Crystal record: PbPtO4 (Cmmm)

PbPtO4 was built from SnPtO4 (Cmmm) by replacing Sn by Pb.

Method
The geometry is from r2SCAN (VASP, 520 eV cutoff) under symmetry constraints. Single-point runs followed with the hybrid HSE06 (VASP). Values from PBEsol (Quantum ESPRESSO) and the machine-learned potential MACE-MPA-0 follow a separate relaxation.

Computing times, on virtual CPUs of a shared AMD EPYC server
Method | k-points | One run
r2SCAN (VASP) | 8×8×12 | not given
r2SCAN (GPAW) | 8×8×12 | 3.9 min on 8 CPUs
PBEsol (Quantum ESPRESSO) | 8×8×12 | not given
r2SCAN+rVV10 (VASP) | 8×8×12 | not given
mBEEF (VASP) | 8×8×12 | not given
HSE06 (VASP) | 8×8×12 | not given
MACE-MPA-0 | n/a | under 1 s on 1 CPU
One run is the wall time to compute the 6-atom cell from scratch, at fixed geometry with those k-points, plus any analysis of its bands, orbitals and charges, which differs between methods. HSE06 (VASP) takes its exact exchange from every second k-point along each axis.

HSE06 tends to make a metal's bands too wide and its moments too large, so a GGA is often nearer to measurement. The density of states is a broadened average over interpolated bands, and can be 20% or more from the value at the Fermi level itself.

Structure
Orthorhombic, Cmmm (No. 65), with a = 6.723 Å, b = 6.824 Å, c = 3.293 Å
O 4g (0.296, 0, 0), 4j (0, 0.176, 1/2)
Pb 2c (0, 1/2, 1/2)
Pt 2a (0, 0, 0)

Stability
At 0 K, MACE-MPA-0 finds it unstable, with imaginary vibration at the zone centre (down to 66i cm⁻¹).

Properties
Formation energy (eV/atom): r2SCAN gives −0.787, PBEsol gives −0.714, MACE-MPA-0 gives −0.788
Volume per atom (Å³): r2SCAN gives 12.59, PBEsol gives 12.53, MACE-MPA-0 gives 13.37
Density of states at E_F (states/eV per atom): r2SCAN gives 0.15, HSE06 gives 0.05, PBEsol gives 0.21

It has no band gap in r2SCAN, and the states at the Fermi level are mainly O p and Pt d. It has none in HSE06 either.